Relaxed structures: CaLaCu2Si4

Superlattices of CaLaCu2Si4 and CaLaCu2Ge4 were built with (100) interfaces. Each has n planes of Si and then n of Ge, and n was varied. Indices refer to the conventional cell of the ordered crystal (Amm2). Each stands free: its atoms and lattice relaxed, so the two kinds of layer share one in-plane lattice. The two pure crystals are given unstrained, in the same structure.

CaLaCu2Si4 (Amm2), relaxed in HISS:
{"group": "Amm2", "cell": {"a": 3.98, "b": 4.193, "c": 17.397}, "sites": [["Ca", "2a", 0, 0, 0.0019], ["Cu", "2a", 0, 0, 0.7805], ["Cu", "2b", 0.5, 0, 0.434], ["La", "2b", 0.5, 0, 0.2105], ["Si", "2a", 0, 0, 0.3562], ["Si", "2a", 0, 0, 0.6432], ["Si", "2b", 0.5, 0, 0.5692], ["Si", "2b", 0.5, 0, 0.8585]]}

CaLaCu2Si2Ge2 (Amm2), 1 + 1 superlattice, relaxed in PBEsol:
{"group": "Amm2", "cell": {"a": 4.078, "b": 4.191, "c": 17.216}, "sites": [["Ca", "2a", 0, 0, 0.0015], ["Cu", "2a", 0, 0, 0.7828], ["Cu", "2b", 0.5, 0, 0.4332], ["Ge", "2a", 0, 0, 0.357], ["Ge", "2a", 0, 0, 0.6436], ["La", "2b", 0.5, 0, 0.211], ["Si", "2b", 0.5, 0, 0.5666], ["Si", "2b", 0.5, 0, 0.8583]]}

CaLaCu2Si2Ge2 (Amm2), 1 + 1 superlattice, relaxed in HSE06:
{"group": "Amm2", "cell": {"a": 4.068, "b": 4.247, "c": 17.588}, "sites": [["Ca", "2a", 0, 0, 0.0016], ["Cu", "2a", 0, 0, 0.7818], ["Cu", "2b", 0.5, 0, 0.4352], ["Ge", "2a", 0, 0, 0.3565], ["Ge", "2a", 0, 0, 0.6437], ["La", "2b", 0.5, 0, 0.21], ["Si", "2b", 0.5, 0, 0.5674], ["Si", "2b", 0.5, 0, 0.8579]]}

CaLaCu2Si2Ge2 (Amm2), 1 + 1 superlattice, relaxed in HISS:
{"group": "Amm2", "cell": {"a": 4.047, "b": 4.24, "c": 17.583}, "sites": [["Ca", "2a", 0, 0, 0.0013], ["Cu", "2a", 0, 0, 0.7814], ["Cu", "2b", 0.5, 0, 0.4356], ["Ge", "2a", 0, 0, 0.3565], ["Ge", "2a", 0, 0, 0.6435], ["La", "2b", 0.5, 0, 0.2102], ["Si", "2b", 0.5, 0, 0.5677], ["Si", "2b", 0.5, 0, 0.8578]]}

CaLaCu2Si2Ge2 (Cm), 2 + 2 superlattice, relaxed in PBEsol:
{"group": "Cm", "cell": {"a": 17.218, "b": 4.199, "c": 8.15, "beta": 90.03}, "sites": [["Ca", "2a", 0.0013, 0, 0.0017], ["Ca", "2a", 0.0026, 0, 0.4983], ["Cu", "2a", 0.2801, 0.5, 0.4947], ["Cu", "2a", 0.2833, 0.5, 0.0088], ["Cu", "2a", 0.4298, 0, 0.7397], ["Cu", "2a", 0.4335, 0, 0.2567], ["Ge", "2a", 0.0668, 0.5, 0.7452], ["Ge", "2a", 0.1444, 0.5, 0.0032], ["Ge", "2a", 0.3573, 0.5, 0.7472], ["Ge", "2a", 0.3584, 0, 0.0029], ["La", "2a", 0.2108, 0, 0.2512], ["La", "2a", 0.2125, 0, 0.7491], ["Si", "2a", 0.0678, 0.5, 0.2546], ["Si", "2a", 0.1449, 0.5, 0.4967], ["Si", "2a", 0.3547, 0, 0.4938], ["Si", "2a", 0.3597, 0.5, 0.2562]]}

CaLaCu2Si2Ge2 (Cm), 2 + 2 superlattice, relaxed in HSE06:
{"group": "Cm", "cell": {"a": 17.611, "b": 4.265, "c": 8.107, "beta": 90.04}, "sites": [["Ca", "2a", 0.0013, 0, 0.0018], ["Ca", "2a", 0.003, 0, 0.4981], ["Cu", "2a", 0.2788, 0.5, 0.4945], ["Cu", "2a", 0.2823, 0.5, 0.009], ["Cu", "2a", 0.4316, 0, 0.7392], ["Cu", "2a", 0.4357, 0, 0.2571], ["Ge", "2a", 0.0677, 0.5, 0.7454], ["Ge", "2a", 0.1447, 0.5, 0.003], ["Ge", "2a", 0.3572, 0, 0.0035], ["Ge", "2a", 0.3576, 0.5, 0.747], ["La", "2a", 0.2093, 0, 0.2515], ["La", "2a", 0.2113, 0, 0.749], ["Si", "2a", 0.0689, 0.5, 0.2545], ["Si", "2a", 0.145, 0.5, 0.4969], ["Si", "2a", 0.3539, 0, 0.4931], ["Si", "2a", 0.3596, 0.5, 0.2565]]}

CaLaCu2Si2Ge2 (Cm), 2 + 2 superlattice, relaxed in HISS:
{"group": "Cm", "cell": {"a": 17.604, "b": 4.261, "c": 8.063, "beta": 90.05}, "sites": [["Ca", "2a", 0.001, 0, 0.0015], ["Ca", "2a", 0.0027, 0, 0.4982], ["Cu", "2a", 0.2785, 0.5, 0.4948], ["Cu", "2a", 0.2819, 0.5, 0.0087], ["Cu", "2a", 0.4321, 0, 0.7395], ["Cu", "2a", 0.4362, 0, 0.2569], ["Ge", "2a", 0.068, 0.5, 0.7456], ["Ge", "2a", 0.1444, 0.5, 0.0028], ["Ge", "2a", 0.3571, 0, 0.0036], ["Ge", "2a", 0.3577, 0.5, 0.7468], ["La", "2a", 0.2095, 0, 0.2513], ["La", "2a", 0.2116, 0, 0.7492], ["Si", "2a", 0.0691, 0.5, 0.2542], ["Si", "2a", 0.1448, 0.5, 0.4971], ["Si", "2a", 0.354, 0, 0.493], ["Si", "2a", 0.3595, 0.5, 0.2567]]}

CaLaCu2Ge4 (Amm2), relaxed in PBEsol:
{"group": "Amm2", "cell": {"a": 4.126, "b": 4.264, "c": 17.402}, "sites": [["Ca", "2a", 0, 0, 0.002], ["Cu", "2a", 0, 0, 0.7819], ["Cu", "2b", 0.5, 0, 0.4314], ["Ge", "2a", 0, 0, 0.356], ["Ge", "2a", 0, 0, 0.646], ["Ge", "2b", 0.5, 0, 0.5664], ["Ge", "2b", 0.5, 0, 0.8588], ["La", "2b", 0.5, 0, 0.2115]]}

CaLaCu2Ge4 (Amm2), relaxed in HSE06:
{"group": "Amm2", "cell": {"a": 4.113, "b": 4.325, "c": 17.789}, "sites": [["Ca", "2a", 0, 0, 0.002], ["Cu", "2a", 0, 0, 0.7807], ["Cu", "2b", 0.5, 0, 0.4333], ["Ge", "2a", 0, 0, 0.3554], ["Ge", "2a", 0, 0, 0.6461], ["Ge", "2b", 0.5, 0, 0.5672], ["Ge", "2b", 0.5, 0, 0.8586], ["La", "2b", 0.5, 0, 0.2107]]}

CaLaCu2Ge4 (Amm2), relaxed in HISS:
{"group": "Amm2", "cell": {"a": 4.089, "b": 4.32, "c": 17.775}, "sites": [["Ca", "2a", 0, 0, 0.0016], ["Cu", "2a", 0, 0, 0.7803], ["Cu", "2b", 0.5, 0, 0.4338], ["Ge", "2a", 0, 0, 0.3555], ["Ge", "2a", 0, 0, 0.6458], ["Ge", "2b", 0.5, 0, 0.5675], ["Ge", "2b", 0.5, 0, 0.8585], ["La", "2b", 0.5, 0, 0.2109]]}
